Computed properties of LiYRhP (F-43m)

LiYRhP was derived from LiYRhSb (F-43m) by replacing Sb by P.

Method
r2SCAN: meta-GGA DFT (VASP), gave the structure
HSE06: hybrid DFT (VASP), at the r2SCAN geometry

Computing times, on virtual CPUs of a shared Intel Xeon server
Method | k-points | One run
r2SCAN (VASP) | 8×8×8 | not given
SCAN (GPAW) | 8×8×8 | 57 s on 2 CPUs
TM (VASP) | 8×8×8 | not given
r2SCAN50 (VASP) | 5×5×5 | not given
HSE06 (VASP) | 5×5×5 | not given
PBEsol+DMFT (w2dynamics) | 16×16×16 | not given
One run is the wall time to compute the 4-atom cell from scratch, at fixed geometry with those k-points, plus any analysis of its bands, orbitals and charges, which differs between methods. DMFT's k-points and times are for primitive cells, which can have fewer atoms, and one run covers its bands and all the iterations of its loop.

In a related crystal, the electron mobility at 300 K (mean over directions) still moved with a denser mesh of phonons and another sample of states. The formation energy's elemental references include orthorhombic P. A mobility here is the drift mobility that phonons alone allow, with no impurities, defects or alloy disorder; a Hall mobility can be 0.6 to 2 times that. It is from the Boltzmann equation at the r2SCAN geometry, with bands fitted to a separate HSE06 run and spin–orbit coupling added. The phonons and couplings are PBEsol's, as the program for them takes no meta-GGA. The phonons are adjusted to match the speeds of sound and zone-centre vibrations of r2SCAN (VASP), and PBEsol's permittivity is lowered by a rule tuned to measured ones. In tests with r2SCAN the mobility was 0.7 to 1.2 times the highest measured one for the purest crystals (Si, Ge, GaAs and InP). Across 33 crystals this ratio was typically 1.3, as it was with PBEsol, and between 0.8 and 5 in four cases out of five. A change of under about 10% can be numerical.

Structure
The crystal is cubic (F-43m). Its primitive cell in fractional coordinates:
a, b, c = 4.444, 4.444, 4.444 Å; α, β, γ = 60°, 60°, 60°
Li 0 0 0
Y 0.75 0.75 0.75
Rh 0.5 0.5 0.5
P 0.25 0.25 0.25

Stability
At 0 K, r2SCAN finds no imaginary vibration at the zone centre, though the machine-learned potential PET-MAD-S 1.6 finds it unstable, with imaginary vibration in a supercell of 32 atoms (down to 49i cm⁻¹).

Properties
Property | Method and value
Band gap (eV) | r2SCAN gives 0.85, HSE06 gives 1.02
Formation energy (eV/atom) | r2SCAN gives −0.843
Volume per atom (Å³) | r2SCAN gives 15.51
Electron mobility at 300 K (mean over directions), in cm²/(V s) | r2SCAN gives 57.6

In r2SCAN the gap is indirect. r2SCAN50 typically makes a semiconductor's gap 2.2 eV too wide. The hybrid r2SCAN50 in the program VASP disagrees on the band gap, giving 2.27 eV. Local-orbital vdW-DF in the program SIESTA disagrees on the band gap, giving 0.34 eV. Dynamical mean-field theory (PBEsol+DMFT in w2dynamics; U = 4.5 eV and J = 0.67 eV on Rh d; a static U of 2 eV on P p) describes the paramagnet at 600 K. Such results depend on U and J, and a gap is typically 0.6 eV off. The paramagnet is an insulator, whose states are 40% Rh d just below the gap and 29% just above. It has a gap of about 0.7 eV and no large unscreened d moment.